Computed properties of TiGeS2Se2 (P-3m1)

This crystal was derived from SnGeS2Se2 (P-3m1; itself made from SnSe2 by substitution) by replacing Sn by Si, then replacing Si by Ti.

Method
Our DFT code relaxed the cell in rVV10, with our DFT code's soft PAW datasets, plane waves to 420 eV, Gaussian smearing of 0.1 eV. A copy was also relaxed with r2SCAN+rVV10 (VASP) and LDA (GPAW).

Computing times, on virtual CPUs of a shared AMD EPYC server
Method | k-points | One run
rVV10 (our DFT code) | 11×11×3 | 41 s on 1 CPU
LDA (GPAW) | 11×11×3 | not given
r2SCAN+rVV10 (VASP) | 11×11×3 | not given
TASK (VASP) | 11×11×3 | not given
RPA@r2SCAN (VASP) | n/a | not given
One run is the wall time to compute the 6-atom cell from scratch, at fixed geometry with those k-points, plus any analysis of its bands, orbitals and charges, which differs between methods. The RPA's time for a cell covers about twenty starts of its program, on the primitive cell and several k-meshes, which count as one run.

The formation energy's elemental references include the S8 molecule. The density of states is a broadened average over interpolated bands, and can be 20% or more from the value at the Fermi level itself. The geometry comes from the rVV10 functional, which tends to make lattice constants too large, by up to about 3%.

Structure
data_TiGeS2Se2
_symmetry_space_group_name_H-M 'P-3m1'
_symmetry_Int_Tables_number 164
_cell_length_a 3.56
_cell_length_b 3.56
_cell_length_c 11.877
_cell_angle_alpha 90
_cell_angle_beta 90
_cell_angle_gamma 120
loop_
_atom_site_label
_atom_site_fract_x
_atom_site_fract_y
_atom_site_fract_z
S1 0.6667 0.3333 0.1161
Ge1 0 0 0.5
Se1 0.3333 0.6667 0.3675
Ti1 0 0 0

Properties
Property | rVV10 | r2SCAN+rVV10 | LDA
Formation energy (eV/atom) | −0.740 | −0.865 | n/a
Volume per atom (Å³) | 21.72 | 21.12 | 19.38
Bulk modulus (GPa) | 39 | 39 | n/a
Density of states at E_F (states/eV per atom) | 0.28 | 0.16 | 0.28
Shear modulus (GPa) | 18 | 24 | n/a
Highest phonon at Γ (cm⁻¹) | 333 | 370 | n/a

It has no band gap in rVV10, and the states at the Fermi level are mainly Se p and Ti d.

Stability
At 0 K, rVV10 finds no imaginary vibration at the zone centre. The RPA's numerical error is about 5 meV per atom in a crystal with a clear gap and 15 in one without, or at times three times that, so it doesn't resolve smaller differences. In RPA@r2SCAN (VASP), at the rVV10 geometry and so with some strain energy, this crystal's formation energy from the elements is −0.788 eV/atom.